Relaxed structures: CaAlSi

In CaAlSi, every Ca atom was replaced by Sr or Y. Each began in the structure of CaAlSi, and the atoms and the lattice relaxed within its symmetry.

CaAlSi (P4/nmm), relaxed in PBEsol (our DFT code):
{"group": "P4/nmm", "origin": 2, "cell": {"a": 4.119, "c": 7.25}, "sites": [["Al", "2a", 0.25, 0.75, 0], ["Ca", "2c", 0.25, 0.25, 0.6563], ["Si", "2c", 0.25, 0.25, 0.2183]]}

CaAlSi (P4/nmm), relaxed in rev-vdW-DF2 (VASP):
{"group": "P4/nmm", "origin": 2, "cell": {"a": 4.142, "c": 7.274}, "sites": [["Al", "2a", 0.25, 0.75, 0], ["Ca", "2c", 0.25, 0.25, 0.6551], ["Si", "2c", 0.25, 0.25, 0.219]]}

CaAlSi (P4/nmm), relaxed in N12 (VASP):
{"group": "P4/nmm", "origin": 2, "cell": {"a": 4.08, "c": 7.174}, "sites": [["Al", "2a", 0.25, 0.75, 0], ["Ca", "2c", 0.25, 0.25, 0.6553], ["Si", "2c", 0.25, 0.25, 0.2142]]}

SrAlSi (P4/nmm), relaxed in r2SCAN (our DFT code):
{"group": "P4/nmm", "origin": 2, "cell": {"a": 4.273, "c": 7.907}, "sites": [["Al", "2a", 0.25, 0.75, 0], ["Si", "2c", 0.25, 0.25, 0.185], ["Sr", "2c", 0.25, 0.25, 0.6681]]}

SrAlSi (P4/nmm), relaxed in PBEsol (our DFT code):
{"group": "P4/nmm", "origin": 2, "cell": {"a": 4.247, "c": 7.684}, "sites": [["Al", "2a", 0.25, 0.75, 0], ["Si", "2c", 0.25, 0.25, 0.1943], ["Sr", "2c", 0.25, 0.25, 0.6631]]}

SrAlSi (P4/nmm), relaxed in rev-vdW-DF2 (VASP):
{"group": "P4/nmm", "origin": 2, "cell": {"a": 4.279, "c": 7.703}, "sites": [["Al", "2a", 0.25, 0.75, 0], ["Si", "2c", 0.25, 0.25, 0.1943], ["Sr", "2c", 0.25, 0.25, 0.6614]]}

SrAlSi (P4/nmm), relaxed in N12 (VASP):
{"group": "P4/nmm", "origin": 2, "cell": {"a": 4.2, "c": 7.633}, "sites": [["Al", "2a", 0.25, 0.75, 0], ["Si", "2c", 0.25, 0.25, 0.191], ["Sr", "2c", 0.25, 0.25, 0.663]]}

YAlSi (P4/nmm), relaxed in r2SCAN (our DFT code):
{"group": "P4/nmm", "origin": 2, "cell": {"a": 4.028, "c": 7.213}, "sites": [["Al", "2a", 0.25, 0.75, 0], ["Si", "2c", 0.25, 0.25, 0.2414], ["Y", "2c", 0.25, 0.25, 0.6559]]}

YAlSi (P4/nmm), relaxed in PBEsol (our DFT code):
{"group": "P4/nmm", "origin": 2, "cell": {"a": 3.993, "c": 7.183}, "sites": [["Al", "2a", 0.25, 0.75, 0], ["Si", "2c", 0.25, 0.25, 0.2483], ["Y", "2c", 0.25, 0.25, 0.6564]]}

YAlSi (P4/nmm), relaxed in rev-vdW-DF2 (VASP):
{"group": "P4/nmm", "origin": 2, "cell": {"a": 4.015, "c": 7.227}, "sites": [["Al", "2a", 0.25, 0.75, 0], ["Si", "2c", 0.25, 0.25, 0.2488], ["Y", "2c", 0.25, 0.25, 0.6558]]}

YAlSi (P4/nmm), relaxed in N12 (VASP):
{"group": "P4/nmm", "origin": 2, "cell": {"a": 3.963, "c": 7.142}, "sites": [["Al", "2a", 0.25, 0.75, 0], ["Si", "2c", 0.25, 0.25, 0.2421], ["Y", "2c", 0.25, 0.25, 0.6505]]}

SrAlSi (P4/nmm), held on the lattice of CaAlSi, relaxed in r2SCAN (our DFT code):
{"group": "P4/nmm", "origin": 2, "cell": {"a": 4.152, "c": 7.294}, "sites": [["Al", "2a", 0.25, 0.75, 0], ["Si", "2c", 0.25, 0.25, 0.2014], ["Sr", "2c", 0.25, 0.25, 0.655]]}

SrAlSi (P4/nmm), held on the lattice of CaAlSi, relaxed in PBEsol (our DFT code):
{"group": "P4/nmm", "origin": 2, "cell": {"a": 4.119, "c": 7.25}, "sites": [["Al", "2a", 0.25, 0.75, 0], ["Si", "2c", 0.25, 0.25, 0.206], ["Sr", "2c", 0.25, 0.25, 0.6538]]}

SrAlSi (P4/nmm), held on the lattice of CaAlSi, relaxed in rev-vdW-DF2 (VASP):
{"group": "P4/nmm", "origin": 2, "cell": {"a": 4.141, "c": 7.275}, "sites": [["Al", "2a", 0.25, 0.75, 0], ["Si", "2c", 0.25, 0.25, 0.2054], ["Sr", "2c", 0.25, 0.25, 0.6527]]}

SrAlSi (P4/nmm), held on the lattice of CaAlSi, relaxed in N12 (VASP):
{"group": "P4/nmm", "origin": 2, "cell": {"a": 4.08, "c": 7.173}, "sites": [["Al", "2a", 0.25, 0.75, 0], ["Si", "2c", 0.25, 0.25, 0.203], ["Sr", "2c", 0.25, 0.25, 0.6517]]}
